Relaxed structures: Sc4BiS3

A uniaxial stress strained Sc4BiS3 along [110]. Positive strain is tensile. Indices refer to the conventional cell of the ordered crystal (I4/mmm). The atoms and the rest of the lattice relaxed, so that the only stress is the imposed one.

Sc4BiS3 (I4/mmm), -2% uniaxial strain along [110], relaxed in r2SCAN (VASP):
{"group": "Fmmm", "cell": {"a": 7.599, "b": 7.84, "c": 10.851}, "sites": [["Bi", "4a", 0, 0, 0], ["S", "4b", 0, 0, 0.5], ["S", "8f", 0.25, 0.25, 0.25], ["Sc", "8e", 0.25, 0.25, 0], ["Sc", "8i", 0, 0, 0.2684]]}

Sc4BiS3 (I4/mmm), -2% uniaxial strain along [110], relaxed in PBEsol (GPAW):
{"group": "Fmmm", "cell": {"a": 7.495, "b": 7.742, "c": 10.703}, "sites": [["Bi", "4a", 0, 0, 0], ["S", "4b", 0, 0, 0.5], ["S", "8f", 0.25, 0.25, 0.25], ["Sc", "8e", 0.25, 0.25, 0], ["Sc", "8i", 0, 0, 0.2685]]}

Sc4BiS3 (I4/mmm), -1% uniaxial strain along [110], relaxed in r2SCAN (VASP):
{"group": "Fmmm", "cell": {"a": 7.677, "b": 7.796, "c": 10.845}, "sites": [["Bi", "4a", 0, 0, 0], ["S", "4b", 0, 0, 0.5], ["S", "8f", 0.25, 0.25, 0.25], ["Sc", "8e", 0.25, 0.25, 0], ["Sc", "8i", 0, 0, 0.2684]]}

Sc4BiS3 (I4/mmm), -1% uniaxial strain along [110], relaxed in PBEsol (GPAW):
{"group": "Fmmm", "cell": {"a": 7.571, "b": 7.694, "c": 10.699}, "sites": [["Bi", "4a", 0, 0, 0], ["S", "4b", 0, 0, 0.5], ["S", "8f", 0.25, 0.25, 0.25], ["Sc", "8e", 0.25, 0.25, 0], ["Sc", "8i", 0, 0, 0.2686]]}

Sc4BiS3 (I4/mmm), +1% uniaxial strain along [110], relaxed in r2SCAN (VASP):
{"group": "Fmmm", "cell": {"a": 7.713, "b": 7.832, "c": 10.833}, "sites": [["Bi", "4a", 0, 0, 0], ["S", "4b", 0, 0, 0.5], ["S", "8f", 0.25, 0.25, 0.25], ["Sc", "8e", 0.25, 0.25, 0], ["Sc", "8i", 0, 0, 0.2684]]}

Sc4BiS3 (I4/mmm), +1% uniaxial strain along [110], relaxed in PBEsol (GPAW):
{"group": "Fmmm", "cell": {"a": 7.603, "b": 7.724, "c": 10.689}, "sites": [["Bi", "4a", 0, 0, 0], ["S", "4b", 0, 0, 0.5], ["S", "8f", 0.25, 0.25, 0.25], ["Sc", "8e", 0.25, 0.25, 0], ["Sc", "8i", 0, 0, 0.2685]]}

Sc4BiS3 (I4/mmm), +2% uniaxial strain along [110], relaxed in r2SCAN (VASP):
{"group": "Fmmm", "cell": {"a": 7.673, "b": 7.909, "c": 10.825}, "sites": [["Bi", "4a", 0, 0, 0], ["S", "4b", 0, 0, 0.5], ["S", "8f", 0.25, 0.25, 0.25], ["Sc", "8e", 0.25, 0.25, 0], ["Sc", "8i", 0, 0, 0.2683]]}

Sc4BiS3 (I4/mmm), +2% uniaxial strain along [110], relaxed in PBEsol (GPAW):
{"group": "Fmmm", "cell": {"a": 7.559, "b": 7.801, "c": 10.683}, "sites": [["Bi", "4a", 0, 0, 0], ["S", "4b", 0, 0, 0.5], ["S", "8f", 0.25, 0.25, 0.25], ["Sc", "8e", 0.25, 0.25, 0], ["Sc", "8i", 0, 0, 0.2684]]}

Sc4BiS3 (I4/mmm), +2% uniaxial strain along [110], other dimensions held, relaxed in r2SCAN (VASP):
{"group": "Fmmm", "cell": {"a": 7.754, "b": 7.909, "c": 10.839}, "sites": [["Bi", "4a", 0, 0, 0], ["S", "4b", 0, 0, 0.5], ["S", "8f", 0.25, 0.25, 0.25], ["Sc", "8e", 0.25, 0.25, 0], ["Sc", "8i", 0, 0, 0.2684]]}

Sc4BiS3 (I4/mmm), +2% uniaxial strain along [110], other dimensions held, relaxed in PBEsol (GPAW):
{"group": "Fmmm", "cell": {"a": 7.648, "b": 7.801, "c": 10.694}, "sites": [["Bi", "4a", 0, 0, 0], ["S", "4b", 0, 0, 0.5], ["S", "8f", 0.25, 0.25, 0.25], ["Sc", "8e", 0.25, 0.25, 0], ["Sc", "8i", 0, 0, 0.2685]]}
